Relaxed structures: C2H6Cd

Hydrostatic pressure was applied to C2H6Cd. The atoms and the lattice relaxed at each pressure.

C2H6Cd (P21/c), relaxed in HSE06+D3 (VASP):
{"group": "P2_1/c", "cell": {"a": 7.3, "b": 7.569, "c": 8.077, "beta": 118.95}, "sites": [["C", "4e", 0.0592, 0.5952, 0.3027], ["C", "4e", 0.4571, 0.1874, 0.6608], ["Cd", "4e", 0.2565, 0.1098, 0.9818], ["H", "4e", 0.0735, 0.7142, 0.3846], ["H", "4e", 0.1033, 0.05, 0.2683], ["H", "4e", 0.1035, 0.628, 0.1951], ["H", "4e", 0.363, 0.0733, 0.6562], ["H", "4e", 0.4325, 0.6449, 0.8861], ["H", "4e", 0.4548, 0.7356, 0.694]]}

C2H6Cd (P21/c), relaxed in r2SCAN+D3(BJ)-ATM (our DFT code):
{"group": "P2_1/c", "cell": {"a": 7.048, "b": 7.469, "c": 7.84, "beta": 117.9}, "sites": [["C", "4e", 0.0556, 0.5993, 0.302], ["C", "4e", 0.4603, 0.1857, 0.6638], ["Cd", "4e", 0.259, 0.1071, 0.9836], ["H", "4e", 0.0691, 0.7208, 0.3845], ["H", "4e", 0.1002, 0.632, 0.1896], ["H", "4e", 0.1106, 0.0528, 0.2674], ["H", "4e", 0.3613, 0.0713, 0.6585], ["H", "4e", 0.4256, 0.6416, 0.8849], ["H", "4e", 0.4507, 0.7334, 0.6878]]}

C2H6Cd (P21/c), at 0.5 GPa, relaxed in HSE06+D3 (VASP):
{"group": "P2_1/c", "cell": {"a": 7.153, "b": 7.493, "c": 7.782, "beta": 117.92}, "sites": [["C", "4e", 0.0555, 0.5902, 0.2966], ["C", "4e", 0.4676, 0.1836, 0.6604], ["Cd", "4e", 0.2599, 0.1138, 0.9793], ["H", "4e", 0.0709, 0.7112, 0.3805], ["H", "4e", 0.0959, 0.6225, 0.181], ["H", "4e", 0.1077, 0.0425, 0.2698], ["H", "4e", 0.375, 0.0675, 0.6595], ["H", "4e", 0.4232, 0.6419, 0.8934], ["H", "4e", 0.4409, 0.733, 0.6913]]}

C2H6Cd (P21/c), at 0.5 GPa, relaxed in rVV10 (our DFT code):
{"group": "P2_1/c", "cell": {"a": 6.962, "b": 7.472, "c": 7.673, "beta": 116.7}, "sites": [["C", "4e", 0.0543, 0.0965, 0.7947], ["C", "4e", 0.473, 0.6822, 0.1594], ["Cd", "4e", 0.2648, 0.6093, 0.4792], ["H", "4e", 0.0695, 0.2187, 0.8794], ["H", "4e", 0.0967, 0.1278, 0.6763], ["H", "4e", 0.1121, 0.5472, 0.7689], ["H", "4e", 0.3738, 0.5673, 0.1578], ["H", "4e", 0.4156, 0.139, 0.3976], ["H", "4e", 0.4347, 0.2313, 0.191]]}

C2H6Cd (P21/c), at 0.5 GPa, relaxed in r2SCAN+D3(BJ) (our DFT code):
{"group": "P2_1/c", "cell": {"a": 6.886, "b": 7.401, "c": 7.561, "beta": 116.78}, "sites": [["C", "4e", 0.0508, 0.0946, 0.7941], ["C", "4e", 0.4714, 0.6835, 0.1624], ["Cd", "4e", 0.2614, 0.6104, 0.4797], ["H", "4e", 0.0655, 0.2181, 0.8782], ["H", "4e", 0.0921, 0.1262, 0.674], ["H", "4e", 0.1169, 0.5462, 0.7707], ["H", "4e", 0.3741, 0.5666, 0.1609], ["H", "4e", 0.4151, 0.141, 0.3936], ["H", "4e", 0.436, 0.232, 0.1862]]}

C2H6Cd (P21/c), at 0.5 GPa, relaxed in r2SCAN+D3(BJ)-ATM (our DFT code):
{"group": "P2_1/c", "cell": {"a": 6.919, "b": 7.418, "c": 7.62, "beta": 117.04}, "sites": [["C", "4e", 0.051, 0.5957, 0.2949], ["C", "4e", 0.4693, 0.1852, 0.6631], ["Cd", "4e", 0.2608, 0.1089, 0.9804], ["H", "4e", 0.0659, 0.7193, 0.3778], ["H", "4e", 0.0923, 0.6264, 0.1757], ["H", "4e", 0.1165, 0.0478, 0.2701], ["H", "4e", 0.3716, 0.0691, 0.6614], ["H", "4e", 0.4175, 0.6418, 0.8915], ["H", "4e", 0.4384, 0.7338, 0.6863]]}

C2H6Cd (P21/c), at 1 GPa, relaxed in HSE06+D3 (VASP):
{"group": "P2_1/c", "cell": {"a": 7.028, "b": 7.485, "c": 7.557, "beta": 117.25}, "sites": [["C", "4e", 0.0513, 0.0816, 0.7888], ["C", "4e", 0.4776, 0.6821, 0.1625], ["Cd", "4e", 0.2612, 0.6196, 0.4769], ["H", "4e", 0.0694, 0.2042, 0.8733], ["H", "4e", 0.0882, 0.1108, 0.6662], ["H", "4e", 0.1136, 0.5338, 0.7732], ["H", "4e", 0.388, 0.5636, 0.1641], ["H", "4e", 0.4122, 0.1434, 0.3956], ["H", "4e", 0.4296, 0.2323, 0.1865]]}

C2H6Cd (P21/c), at 1 GPa, relaxed in rVV10 (our DFT code):
{"group": "P2_1/c", "cell": {"a": 6.92, "b": 7.538, "c": 7.334, "beta": 116.1}, "sites": [["C", "4e", 0.0477, 0.5777, 0.2828], ["C", "4e", 0.4929, 0.1816, 0.6591], ["Cd", "4e", 0.2678, 0.1209, 0.9734], ["H", "4e", 0.0676, 0.6999, 0.3709], ["H", "4e", 0.0799, 0.6066, 0.1519], ["H", "4e", 0.1174, 0.0274, 0.2719], ["H", "4e", 0.4025, 0.643, 0.9109], ["H", "4e", 0.4038, 0.0638, 0.6674], ["H", "4e", 0.4077, 0.7329, 0.6881]]}

C2H6Cd (P21/c), at 1 GPa, relaxed in r2SCAN+D3(BJ) (our DFT code):
{"group": "P2_1/c", "cell": {"a": 6.816, "b": 7.365, "c": 7.402, "beta": 116.43}, "sites": [["C", "4e", 0.0487, 0.0916, 0.7892], ["C", "4e", 0.477, 0.6821, 0.164], ["Cd", "4e", 0.2626, 0.6124, 0.4791], ["H", "4e", 0.0649, 0.2169, 0.8734], ["H", "4e", 0.0876, 0.1211, 0.6642], ["H", "4e", 0.12, 0.5429, 0.7731], ["H", "4e", 0.3807, 0.564, 0.1647], ["H", "4e", 0.4106, 0.1398, 0.3961], ["H", "4e", 0.4279, 0.231, 0.1824]]}

C2H6Cd (P21/c), at 1 GPa, relaxed in r2SCAN+D3(BJ)-ATM (our DFT code):
{"group": "P2_1/c", "cell": {"a": 6.843, "b": 7.386, "c": 7.429, "beta": 116.51}, "sites": [["C", "4e", 0.0491, 0.0908, 0.7899], ["C", "4e", 0.4767, 0.6823, 0.1636], ["Cd", "4e", 0.2626, 0.613, 0.4789], ["H", "4e", 0.0649, 0.2153, 0.8745], ["H", "4e", 0.088, 0.1209, 0.6657], ["H", "4e", 0.119, 0.5419, 0.7726], ["H", "4e", 0.381, 0.5643, 0.164], ["H", "4e", 0.4107, 0.1406, 0.3958], ["H", "4e", 0.4288, 0.231, 0.1831]]}

C2H6Cd (P21/c), at 2 GPa, relaxed in HSE06+D3 (VASP):
{"group": "P2_1/c", "cell": {"a": 6.85, "b": 7.405, "c": 7.265, "beta": 116.38}, "sites": [["C", "4e", 0.0478, 0.5804, 0.2825], ["C", "4e", 0.4873, 0.1801, 0.6631], ["Cd", "4e", 0.2633, 0.1214, 0.975], ["H", "4e", 0.067, 0.7043, 0.3702], ["H", "4e", 0.0836, 0.6095, 0.1534], ["H", "4e", 0.1195, 0.0313, 0.2775], ["H", "4e", 0.3979, 0.0601, 0.6689], ["H", "4e", 0.4047, 0.641, 0.9035], ["H", "4e", 0.4142, 0.731, 0.6823]]}

C2H6Cd (P21/c), at 2 GPa, relaxed in rVV10 (our DFT code):
{"group": "P2_1/c", "cell": {"a": 6.789, "b": 7.457, "c": 7.143, "beta": 115.44}, "sites": [["C", "4e", 0.0458, 0.5787, 0.279], ["C", "4e", 0.4981, 0.1798, 0.6593], ["Cd", "4e", 0.2684, 0.1216, 0.9725], ["H", "4e", 0.0656, 0.702, 0.3691], ["H", "4e", 0.0792, 0.608, 0.1447], ["H", "4e", 0.1212, 0.0275, 0.2759], ["H", "4e", 0.3975, 0.6416, 0.9157], ["H", "4e", 0.3998, 0.7314, 0.6855], ["H", "4e", 0.4092, 0.0601, 0.6695]]}

C2H6Cd (P21/c), at 2 GPa, relaxed in r2SCAN+D3(BJ)-ATM (our DFT code):
{"group": "P2_1/c", "cell": {"a": 6.711, "b": 7.324, "c": 7.187, "beta": 115.69}, "sites": [["C", "4e", 0.0466, 0.5873, 0.284], ["C", "4e", 0.4854, 0.1796, 0.6636], ["Cd", "4e", 0.2642, 0.1164, 0.9771], ["H", "4e", 0.0633, 0.7132, 0.3706], ["H", "4e", 0.0845, 0.617, 0.1539], ["H", "4e", 0.123, 0.0375, 0.2765], ["H", "4e", 0.3917, 0.0593, 0.6678], ["H", "4e", 0.404, 0.6391, 0.9035], ["H", "4e", 0.4158, 0.7288, 0.6803]]}
